Crystal record: Sc4SbBi3 (P2/c)

The starting structure is a calculated one from the Alexandria database (agm006023950).

The geometry is from r2SCAN (our DFT code, 500 eV cutoff) under symmetry constraints. Values from PBEsol (our DFT code), the machine-learned potential PET-OMAD-S and the hybrid HSE06 (our DFT code) follow a separate relaxation.

Computing times, on virtual CPUs of a shared AMD EPYC server
Method | k-points | One run
r2SCAN (our DFT code) | 5×4×5 | 93 s on 2 CPUs
r2SCAN (VASP) | 5×4×5 | not given
PBEsol (our DFT code) | 5×4×5 | 1.8 min on 1 CPU
TM (VASP) | 5×4×5 | not given
r2SCAN (our DFT code, second run) | 5×4×5 | 93 s on 2 CPUs
HSE06 (our DFT code) | 5×4×5 | 58 s on 12 CPUs
PET-OMAD-S | n/a | under 1 s on 1 CPU
One run is the wall time to compute the 16-atom cell from scratch, at fixed geometry with those k-points, plus any analysis of its bands, orbitals and charges, which differs between methods.

HSE06 tends to make a metal's bands too wide and its moments too large, so a GGA is often nearer to measurement. The density of states is a broadened average over interpolated bands, and can be 20% or more from the value at the Fermi level itself.

Property | Method and value
Formation energy (eV/atom) | r2SCAN gives −0.927, PBEsol gives −0.797, PET-OMAD-S gives −0.805, HSE06 gives −0.935
Bulk modulus (GPa) | PBEsol gives 66, PET-OMAD-S gives 63
Density of states within 0.4 eV of E_F (states/eV per atom) | r2SCAN gives 0.18, PBEsol gives 0.22, HSE06 gives 0.13
Shear modulus (GPa) | PBEsol gives 34, PET-OMAD-S gives 35

At 0 K, PBEsol finds no imaginary vibration at the zone centre.

The crystal is monoclinic (P2/c). Its primitive cell in extended XYZ format, in Å:
16
Lattice="7.3269 0 -0.0006 0 8.445 0 -2.4406 0 6.9064" pbc="T T T"
Sc 1.839 1.079 0.019
Sc 3.048 7.366 6.886
Sc 4.268 1.079 3.433
Sc 0.618 7.366 3.473
Sc 0.649 3.19 3.45
Sc 4.237 5.255 3.456
Sc 5.457 3.19 0.003
Sc -0.571 5.255 6.903
Sb 3.053 3.169 1.726
Sb 1.833 5.276 5.18
Bi -0.61 1.057 1.727
Bi -1.83 7.389 5.18
Bi -0.61 5.277 1.727
Bi -1.83 3.168 5.18
Bi 3.053 7.388 1.726
Bi 1.833 1.057 5.18